Relaxed structures: NiMn

In NiMn, every Ni atom was replaced by Al, Fe, Pd or Pt. Each began in the structure of NiMn, and the atoms and the lattice relaxed within its symmetry.

PdMn (P4/mmm), held on the lattice of NiMn, spin-polarized, relaxed in PBE (VASP):
{"group": "P4/mmm", "cell": {"a": 2.89, "c": 2.98}, "sites": [["Mn", "1a", 0, 0, 0], ["Pd", "1d", 0.5, 0.5, 0.5]]}
